Relaxed structures: Pb5CdSe3Te3

One point defect at a time was put into Pb5CdSe3Te3: Te vacancy (site 1 of 3); Se-on-Te antisite (site 1 of 3); Te vacancy (site 3 of 3). The perfect cell has 36 atoms. Its lattice was held, and the atoms relaxed.

Pb5CdSe3Te3 (P3m1), relaxed in r2SCAN+rVV10:
{"group": "P3m1", "cell": {"a": 4.407, "c": 21.58}, "sites": [["Cd", "1b", "1/3", "2/3", 0.0817], ["Pb", "1a", 0, 0, 0.2293], ["Pb", "1a", 0, 0, 0.7522], ["Pb", "1b", "1/3", "2/3", 0.5923], ["Pb", "1c", "2/3", "1/3", 0.4107], ["Pb", "1c", "2/3", "1/3", 0.9339], ["Se", "1a", 0, 0, 0.0149], ["Se", "1c", "2/3", "1/3", 0.1484], ["Se", "1c", "2/3", "1/3", 0.6721], ["Te", "1a", 0, 0, 0.5013], ["Te", "1b", "1/3", "2/3", 0.3199], ["Te", "1b", "1/3", "2/3", 0.8432]]}

A neutral Te vacancy (site 1 of 3) in Pb5CdSe3Te3 (P3m1), 36-atom cell, relaxed in HSE06:
{"group": "P31m", "cell": {"a": 7.668, "c": 21.689}, "sites": [["Cd", "1a", 0, 0, 0.0721], ["Cd", "2b", "1/3", "2/3", 0.083], ["Pb", "1a", 0, 0, 0.5824], ["Pb", "2b", "1/3", "2/3", 0.5912], ["Pb", "3c", 0, 0.3357, 0.7494], ["Pb", "3c", 0, 0.3487, 0.2327], ["Pb", "3c", 0, 0.669, 0.9317], ["Pb", "3c", 0, 0.7145, 0.4072], ["Se", "3c", 0, 0.3289, 0.018], ["Se", "3c", 0, 0.6495, 0.1535], ["Se", "3c", 0, 0.6624, 0.6728], ["Te", "1a", 0, 0, 0.8458], ["Te", "2b", "1/3", "2/3", 0.3242], ["Te", "2b", "1/3", "2/3", 0.8436], ["Te", "3c", 0, 0.3392, 0.5001]]}

A neutral Te vacancy (site 1 of 3) in Pb5CdSe3Te3 (P3m1), 36-atom cell, relaxed in PBEsol:
{"group": "P31m", "cell": {"a": 7.587, "c": 21.413}, "sites": [["Cd", "1a", 0, 0, 0.0815], ["Cd", "2b", "1/3", "2/3", 0.0821], ["Pb", "1a", 0, 0, 0.5831], ["Pb", "2b", "1/3", "2/3", 0.5922], ["Pb", "3c", 0, 0.334, 0.7506], ["Pb", "3c", 0, 0.3369, 0.2325], ["Pb", "3c", 0, 0.6673, 0.9341], ["Pb", "3c", 0, 0.7034, 0.406], ["Se", "3c", 0, 0.3316, 0.0179], ["Se", "3c", 0, 0.6562, 0.1525], ["Se", "3c", 0, 0.6678, 0.6713], ["Te", "1a", 0, 0, 0.8443], ["Te", "2b", "1/3", "2/3", 0.3231], ["Te", "2b", "1/3", "2/3", 0.8439], ["Te", "3c", 0, 0.346, 0.498]]}

A neutral Te vacancy (site 1 of 3) in Pb5CdSe3Te3 (P3m1), 36-atom cell, relaxed in r2SCAN:
{"group": "P31m", "cell": {"a": 7.681, "c": 21.728}, "sites": [["Cd", "1a", 0, 0, 0.0747], ["Cd", "2b", "1/3", "2/3", 0.0824], ["Pb", "1a", 0, 0, 0.5826], ["Pb", "2b", "1/3", "2/3", 0.5912], ["Pb", "3c", 0, 0.3353, 0.7495], ["Pb", "3c", 0, 0.3467, 0.2323], ["Pb", "3c", 0, 0.6687, 0.9323], ["Pb", "3c", 0, 0.7145, 0.4063], ["Se", "3c", 0, 0.3291, 0.0183], ["Se", "3c", 0, 0.6506, 0.1533], ["Se", "3c", 0, 0.6629, 0.6728], ["Te", "1a", 0, 0, 0.8459], ["Te", "2b", "1/3", "2/3", 0.3239], ["Te", "2b", "1/3", "2/3", 0.8439], ["Te", "3c", 0, 0.3395, 0.4999]]}

A neutral Te vacancy (site 1 of 3) in Pb5CdSe3Te3 (P3m1), 36-atom cell, relaxed in r2SCAN+rVV10:
{"group": "P31m", "cell": {"a": 7.634, "c": 21.58}, "sites": [["Cd", "1a", 0, 0, 0.9213], ["Cd", "2b", "1/3", "2/3", 0.9179], ["Pb", "1a", 0, 0, 0.4172], ["Pb", "2b", "1/3", "2/3", 0.4088], ["Pb", "3c", 0, 0.289, 0.5944], ["Pb", "3c", 0, 0.3322, 0.0669], ["Pb", "3c", 0, 0.6593, 0.7672], ["Pb", "3c", 0, 0.6656, 0.2501], ["Se", "3c", 0, 0.335, 0.3279], ["Se", "3c", 0, 0.347, 0.8467], ["Se", "3c", 0, 0.67, 0.9818], ["Te", "1a", 0, 0, 0.1548], ["Te", "2b", "1/3", "2/3", 0.1561], ["Te", "2b", "1/3", "2/3", 0.6764], ["Te", "3c", 0, 0.658, 0.5011]]}

A neutral Se-on-Te antisite (site 1 of 3) in Pb5CdSe3Te3 (P3m1), 36-atom cell, relaxed in HSE06:
{"group": "P31m", "cell": {"a": 7.668, "c": 21.689}, "sites": [["Cd", "1a", 0, 0, 0.0815], ["Cd", "2b", "1/3", "2/3", 0.0839], ["Pb", "1a", 0, 0, 0.5894], ["Pb", "2b", "1/3", "2/3", 0.5907], ["Pb", "3c", 0, 0.3229, 0.2328], ["Pb", "3c", 0, 0.3336, 0.7515], ["Pb", "3c", 0, 0.6669, 0.9339], ["Pb", "3c", 0, 0.6773, 0.4078], ["Se", "1a", 0, 0, 0.3201], ["Se", "3c", 0, 0.332, 0.0159], ["Se", "3c", 0, 0.6623, 0.1511], ["Se", "3c", 0, 0.6682, 0.6711], ["Te", "1a", 0, 0, 0.8431], ["Te", "2b", "1/3", "2/3", 0.3208], ["Te", "2b", "1/3", "2/3", 0.843], ["Te", "3c", 0, 0.3387, 0.4992]]}

A neutral Se-on-Te antisite (site 1 of 3) in Pb5CdSe3Te3 (P3m1), 36-atom cell, relaxed in PBEsol:
{"group": "P31m", "cell": {"a": 7.587, "c": 21.413}, "sites": [["Cd", "1a", 0, 0, 0.0825], ["Cd", "2b", "1/3", "2/3", 0.0836], ["Pb", "1a", 0, 0, 0.5893], ["Pb", "2b", "1/3", "2/3", 0.5914], ["Pb", "3c", 0, 0.3228, 0.232], ["Pb", "3c", 0, 0.3337, 0.7517], ["Pb", "3c", 0, 0.6669, 0.9346], ["Pb", "3c", 0, 0.6782, 0.4074], ["Se", "1a", 0, 0, 0.3193], ["Se", "3c", 0, 0.3321, 0.0166], ["Se", "3c", 0, 0.6619, 0.1502], ["Se", "3c", 0, 0.6685, 0.6712], ["Te", "1a", 0, 0, 0.8435], ["Te", "2b", "1/3", "2/3", 0.3201], ["Te", "2b", "1/3", "2/3", 0.8434], ["Te", "3c", 0, 0.3397, 0.4991]]}

A neutral Se-on-Te antisite (site 1 of 3) in Pb5CdSe3Te3 (P3m1), 36-atom cell, relaxed in r2SCAN:
{"group": "P31m", "cell": {"a": 7.681, "c": 21.728}, "sites": [["Cd", "1a", 0, 0, 0.0819], ["Cd", "2b", "1/3", "2/3", 0.0838], ["Pb", "1a", 0, 0, 0.5895], ["Pb", "2b", "1/3", "2/3", 0.5909], ["Pb", "3c", 0, 0.3228, 0.2325], ["Pb", "3c", 0, 0.3336, 0.7516], ["Pb", "3c", 0, 0.6668, 0.9342], ["Pb", "3c", 0, 0.6776, 0.4077], ["Se", "1a", 0, 0, 0.3197], ["Se", "3c", 0, 0.3321, 0.016], ["Se", "3c", 0, 0.6624, 0.1508], ["Se", "3c", 0, 0.6682, 0.6711], ["Te", "1a", 0, 0, 0.8433], ["Te", "2b", "1/3", "2/3", 0.3204], ["Te", "2b", "1/3", "2/3", 0.8431], ["Te", "3c", 0, 0.3387, 0.4992]]}

A neutral Se-on-Te antisite (site 1 of 3) in Pb5CdSe3Te3 (P3m1), 36-atom cell, relaxed in r2SCAN+rVV10:
{"group": "P31m", "cell": {"a": 7.634, "c": 21.58}, "sites": [["Cd", "1a", 0, 0, 0.9177], ["Cd", "2b", "1/3", "2/3", 0.9163], ["Pb", "1a", 0, 0, 0.4105], ["Pb", "2b", "1/3", "2/3", 0.4089], ["Pb", "3c", 0, 0.3222, 0.5924], ["Pb", "3c", 0, 0.3332, 0.0656], ["Pb", "3c", 0, 0.6664, 0.2484], ["Pb", "3c", 0, 0.6772, 0.7677], ["Se", "1a", 0, 0, 0.6806], ["Se", "3c", 0, 0.3316, 0.3288], ["Se", "3c", 0, 0.3377, 0.8494], ["Se", "3c", 0, 0.6678, 0.9838], ["Te", "1a", 0, 0, 0.1567], ["Te", "2b", "1/3", "2/3", 0.1568], ["Te", "2b", "1/3", "2/3", 0.6797], ["Te", "3c", 0, 0.6609, 0.5009]]}

A neutral Te vacancy (site 3 of 3) in Pb5CdSe3Te3 (P3m1), 36-atom cell, relaxed in HSE06:
{"group": "P31m", "cell": {"a": 7.668, "c": 21.689}, "sites": [["Cd", "1a", 0, 0, 0.0928], ["Cd", "2b", "1/3", "2/3", 0.0803], ["Pb", "1a", 0, 0, 0.5952], ["Pb", "2b", "1/3", "2/3", 0.5953], ["Pb", "3c", 0, 0.2808, 0.7558], ["Pb", "3c", 0, 0.3314, 0.2319], ["Pb", "3c", 0, 0.6496, 0.9308], ["Pb", "3c", 0, 0.6648, 0.4137], ["Se", "3c", 0, 0.3512, 0.0103], ["Se", "3c", 0, 0.6712, 0.1458], ["Se", "3c", 0, 0.6717, 0.6712], ["Te", "1a", 0, 0, 0.3178], ["Te", "2b", "1/3", "2/3", 0.3199], ["Te", "2b", "1/3", "2/3", 0.8394], ["Te", "3c", 0, 0.3371, 0.5008]]}

A neutral Te vacancy (site 3 of 3) in Pb5CdSe3Te3 (P3m1), 36-atom cell, relaxed in PBEsol:
{"group": "P31m", "cell": {"a": 7.587, "c": 21.413}, "sites": [["Cd", "1a", 0, 0, 0.0829], ["Cd", "2b", "1/3", "2/3", 0.0816], ["Pb", "1a", 0, 0, 0.5978], ["Pb", "2b", "1/3", "2/3", 0.5947], ["Pb", "3c", 0, 0.2932, 0.7568], ["Pb", "3c", 0, 0.3322, 0.2295], ["Pb", "3c", 0, 0.6589, 0.931], ["Pb", "3c", 0, 0.6649, 0.4125], ["Se", "3c", 0, 0.3437, 0.0109], ["Se", "3c", 0, 0.6596, 0.6744], ["Se", "3c", 0, 0.6691, 0.1452], ["Te", "1a", 0, 0, 0.3187], ["Te", "2b", "1/3", "2/3", 0.319], ["Te", "2b", "1/3", "2/3", 0.84], ["Te", "3c", 0, 0.3326, 0.502]]}

A neutral Te vacancy (site 3 of 3) in Pb5CdSe3Te3 (P3m1), 36-atom cell, relaxed in r2SCAN:
{"group": "P31m", "cell": {"a": 7.681, "c": 21.728}, "sites": [["Cd", "1a", 0, 0, 0.0898], ["Cd", "2b", "1/3", "2/3", 0.0809], ["Pb", "1a", 0, 0, 0.5954], ["Pb", "2b", "1/3", "2/3", 0.5959], ["Pb", "3c", 0, 0.2801, 0.7568], ["Pb", "3c", 0, 0.3314, 0.2312], ["Pb", "3c", 0, 0.6508, 0.9311], ["Pb", "3c", 0, 0.665, 0.4135], ["Se", "3c", 0, 0.3501, 0.0103], ["Se", "3c", 0, 0.6709, 0.6719], ["Se", "3c", 0, 0.6713, 0.1452], ["Te", "1a", 0, 0, 0.3173], ["Te", "2b", "1/3", "2/3", 0.3194], ["Te", "2b", "1/3", "2/3", 0.8395], ["Te", "3c", 0, 0.337, 0.501]]}

A neutral Te vacancy (site 3 of 3) in Pb5CdSe3Te3 (P3m1), 36-atom cell, relaxed in r2SCAN+rVV10:
{"group": "P31m", "cell": {"a": 7.634, "c": 21.58}, "sites": [["Cd", "1a", 0, 0, 0.9141], ["Cd", "2b", "1/3", "2/3", 0.9186], ["Pb", "1a", 0, 0, 0.4039], ["Pb", "2b", "1/3", "2/3", 0.404], ["Pb", "3c", 0, 0.3345, 0.5868], ["Pb", "3c", 0, 0.3442, 0.0693], ["Pb", "3c", 0, 0.6679, 0.7696], ["Pb", "3c", 0, 0.7162, 0.2424], ["Se", "3c", 0, 0.3294, 0.855], ["Se", "3c", 0, 0.3328, 0.327], ["Se", "3c", 0, 0.6523, 0.9898], ["Te", "1a", 0, 0, 0.6823], ["Te", "2b", "1/3", "2/3", 0.1604], ["Te", "2b", "1/3", "2/3", 0.6809], ["Te", "3c", 0, 0.6644, 0.4985]]}
